Relaxed structures: Sr2BiNbO6

Hydrostatic pressure was applied to Sr2BiNbO6. The atoms and the lattice relaxed at each pressure.

Sr2BiNbO6 (P4/mmm), at 5 GPa, relaxed in PBE (Quantum ESPRESSO):
{"group": "P4/mmm", "cell": {"a": 4.223, "c": 8.389}, "sites": [["Bi", "1a", 0, 0, 0], ["Nb", "1b", 0, 0, 0.5], ["O", "2e", 0, 0.5, 0.5], ["O", "2f", 0, 0.5, 0], ["O", "2g", 0, 0, 0.2723], ["Sr", "2h", 0.5, 0.5, 0.255]]}

Sr2BiNbO6 (P4/mmm), at 10 GPa, relaxed in PBE (Quantum ESPRESSO):
{"group": "P4/mmm", "cell": {"a": 4.176, "c": 8.293}, "sites": [["Bi", "1a", 0, 0, 0], ["Nb", "1b", 0, 0, 0.5], ["O", "2e", 0, 0.5, 0.5], ["O", "2f", 0, 0.5, 0], ["O", "2g", 0, 0, 0.2707], ["Sr", "2h", 0.5, 0.5, 0.2561]]}

Sr2BiNbO6 (P4/mmm), at 20 GPa, relaxed in PBE (Quantum ESPRESSO):
{"group": "P4/mmm", "cell": {"a": 4.1, "c": 8.139}, "sites": [["Bi", "1a", 0, 0, 0], ["Nb", "1b", 0, 0, 0.5], ["O", "2e", 0, 0.5, 0.5], ["O", "2f", 0, 0.5, 0], ["O", "2g", 0, 0, 0.2682], ["Sr", "2h", 0.5, 0.5, 0.2582]]}
